Relaxed structures: Ti2RuAu

Films of Ti2RuAu with (110) faces were cut to different thicknesses. Each has the bulk's composition, and bare surfaces. Indices refer to the conventional cell of the ordered crystal (P4/mmm). The in-plane lattice was held at the bulk's, and all atoms relaxed.

Ti2RuAu (P4/mmm), relaxed in PBEsol:
{"group": "P4/mmm", "cell": {"a": 3.031, "c": 6.703}, "sites": [["Au", "1d", 0.5, 0.5, 0.5], ["Ru", "1c", 0.5, 0.5, 0], ["Ti", "2g", 0, 0, 0.2259]]}

Ti2RuAu (P4/mmm), relaxed in r2SCAN+SOC:
{"group": "P4/mmm", "cell": {"a": 3.061, "c": 6.692}, "sites": [["Au", "1d", 0.5, 0.5, 0.5], ["Ru", "1c", 0.5, 0.5, 0], ["Ti", "2g", 0, 0, 0.2274]]}

The (110) surface of Ti2RuAu (P4/mmm), 4.3 Å film, relaxed in r2SCAN:
8
Lattice="6.7399 0 0 0 4.3205 0 0 0 15.1383" pbc="T T F"
Ti 1.448 2.16 6.536
Ti 5.292 2.16 6.536
Ru 0 0 6.631
Au 3.37 0 6.623
Ru 0 2.16 8.507
Au 3.37 2.16 8.515
Ti 1.448 0 8.603
Ti 5.292 0 8.603

The (110) surface of Ti2RuAu (P4/mmm), 4.3 Å film, relaxed in PBEsol:
8
Lattice="6.704 0 0 0 4.287 0 0 0 15.1383" pbc="T T F"
Ti 1.445 2.143 6.542
Ti 5.259 2.143 6.542
Ru 0 0 6.629
Au 3.352 0 6.633
Ru 0 2.143 8.509
Au 3.352 2.143 8.505
Ti 1.445 0 8.596
Ti 5.259 0 8.596

The (110) surface of Ti2RuAu (P4/mmm), 4.3 Å film, relaxed in r2SCAN+SOC:
8
Lattice="6.6923 0 0 0 4.3282 0 0 0 15.1383" pbc="T T F"
Ti 1.451 2.164 6.529
Ti 5.241 2.164 6.529
Ru 0 0 6.634
Au 3.346 0 6.626
Ru 0 2.164 8.505
Au 3.346 2.164 8.512
Ti 1.451 0 8.609
Ti 5.241 0 8.609

The (110) surface of Ti2RuAu (P4/mmm), 6.4 Å film, relaxed in r2SCAN:
12
Lattice="6.7399 0 0 0 4.3205 0 0 0 17.2765" pbc="T T F"
Ti 1.425 2.16 6.458
Ti 5.314 2.16 6.458
Ru 0 0 6.626
Au 3.37 0 6.608
Ti 1.517 0 8.638
Ti 5.223 0 8.638
Ru 0 2.16 8.638
Au 3.37 2.16 8.638
Ru 0 0 10.65
Au 3.37 0 10.669
Ti 1.425 2.16 10.818
Ti 5.314 2.16 10.818

The (110) surface of Ti2RuAu (P4/mmm), 6.4 Å film, relaxed in PBEsol:
12
Lattice="6.704 0 0 0 4.287 0 0 0 17.2765" pbc="T T F"
Ti 1.422 2.143 6.49
Ti 5.282 2.143 6.49
Ru 0 0 6.625
Au 3.352 0 6.627
Ti 1.51 0 8.638
Ti 5.194 0 8.638
Ru 0 2.143 8.638
Au 3.352 2.143 8.638
Au 3.352 0 10.649
Ru 0 0 10.652
Ti 1.422 2.143 10.786
Ti 5.282 2.143 10.786

The (110) surface of Ti2RuAu (P4/mmm), 6.4 Å film, relaxed in r2SCAN+SOC:
12
Lattice="6.6923 0 0 0 4.3282 0 0 0 17.2765" pbc="T T F"
Ti 1.43 2.164 6.452
Ti 5.262 2.164 6.452
Ru 0 0 6.625
Au 3.346 0 6.609
Ti 1.512 0 8.638
Ti 5.18 0 8.638
Ru 0 2.164 8.638
Au 3.346 2.164 8.638
Ru 0 0 10.651
Au 3.346 0 10.667
Ti 1.43 2.164 10.824
Ti 5.262 2.164 10.824

The (110) surface of Ti2RuAu (P4/mmm), 8.6 Å film, relaxed in r2SCAN:
16
Lattice="6.7399 0 0 0 4.3205 0 0 0 19.4148" pbc="T T F"
Ti 1.421 2.16 6.447
Ti 5.319 2.16 6.447
Ru 0 0 6.611
Au 3.37 0 6.572
Ti 1.521 0 8.593
Ti 5.219 0 8.593
Ru 0 2.16 8.63
Au 3.37 2.16 8.661
Ru 0 0 10.785
Au 3.37 0 10.754
Ti 1.521 2.16 10.821
Ti 5.219 2.16 10.821
Ru 0 2.16 12.804
Au 3.37 2.16 12.843
Ti 1.421 0 12.967
Ti 5.319 0 12.967

The (110) surface of Ti2RuAu (P4/mmm), 8.6 Å film, relaxed in PBEsol:
16
Lattice="6.704 0 0 0 4.287 0 0 0 19.4148" pbc="T T F"
Ti 1.414 2.143 6.486
Ti 5.29 2.143 6.486
Ru 0 0 6.616
Au 3.352 0 6.603
Ti 1.511 0 8.612
Ti 5.193 0 8.612
Ru 0 2.143 8.64
Au 3.352 2.143 8.669
Au 3.352 0 10.746
Ru 0 0 10.775
Ti 1.511 2.143 10.802
Ti 5.193 2.143 10.802
Ru 0 2.143 12.799
Au 3.352 2.143 12.812
Ti 1.414 0 12.929
Ti 5.29 0 12.929

The (110) surface of Ti2RuAu (P4/mmm), 8.6 Å film, relaxed in r2SCAN+SOC:
16
Lattice="6.6923 0 0 0 4.3282 0 0 0 19.4148" pbc="T T F"
Ti 1.425 2.164 6.442
Ti 5.267 2.164 6.442
Ru 0 0 6.609
Au 3.346 0 6.574
Ti 1.517 0 8.591
Ti 5.175 0 8.591
Ru 0 2.164 8.627
Au 3.346 2.164 8.653
Ru 0 0 10.788
Au 3.346 0 10.762
Ti 1.517 2.164 10.824
Ti 5.175 2.164 10.824
Ru 0 2.164 12.806
Au 3.346 2.164 12.841
Ti 1.425 0 12.972
Ti 5.267 0 12.972

The (110) surface of Ti2RuAu (P4/mmm), 10.7 Å film, relaxed in r2SCAN:
20
Lattice="6.7399 0 0 0 4.3205 0 0 0 21.553" pbc="T T F"
Ti 1.415 2.16 6.438
Ti 5.324 2.16 6.438
Ru 0 0 6.604
Au 3.37 0 6.563
Ti 1.526 0 8.589
Ti 5.213 0 8.589
Ru 0 2.16 8.622
Au 3.37 2.16 8.639
Ru 0 0 10.777
Au 3.37 0 10.777
Ti 1.524 2.16 10.777
Ti 5.216 2.16 10.777
Ru 0 2.16 12.932
Au 3.37 2.16 12.914
Ti 1.526 0 12.964
Ti 5.213 0 12.964
Ru 0 0 14.949
Au 3.37 0 14.99
Ti 1.415 2.16 15.115
Ti 5.324 2.16 15.115

The (110) surface of Ti2RuAu (P4/mmm), 10.7 Å film, relaxed in PBEsol:
20
Lattice="6.704 0 0 0 4.287 0 0 0 21.553" pbc="T T F"
Ti 1.411 2.143 6.476
Ti 5.293 2.143 6.476
Ru 0 0 6.617
Au 3.352 0 6.602
Ti 1.516 0 8.611
Ti 5.188 0 8.611
Ru 0 2.143 8.636
Au 3.352 2.143 8.654
Ru 0 0 10.777
Au 3.352 0 10.777
Ti 1.514 2.143 10.777
Ti 5.19 2.143 10.777
Ti 1.516 0 12.942
Ti 5.188 0 12.942
Ru 0 2.143 12.917
Au 3.352 2.143 12.899
Ru 0 0 14.936
Au 3.352 0 14.951
Ti 1.411 2.143 15.077
Ti 5.293 2.143 15.077

The (110) surface of Ti2RuAu (P4/mmm), 10.7 Å film, relaxed in r2SCAN+SOC:
20
Lattice="6.6923 0 0 0 4.3282 0 0 0 21.553" pbc="T T F"
Ti 1.418 2.164 6.427
Ti 5.274 2.164 6.427
Ru 0 0 6.6
Au 3.346 0 6.563
Ti 1.522 0 8.586
Ti 5.171 0 8.586
Ru 0 2.164 8.618
Au 3.346 2.164 8.618
Ru 0 0 10.777
Au 3.346 0 10.777
Ti 1.526 2.164 10.777
Ti 5.167 2.164 10.777
Ru 0 2.164 12.935
Au 3.346 2.164 12.935
Ti 1.522 0 12.967
Ti 5.171 0 12.967
Ru 0 0 14.953
Au 3.346 0 14.99
Ti 1.418 2.164 15.126
Ti 5.274 2.164 15.126
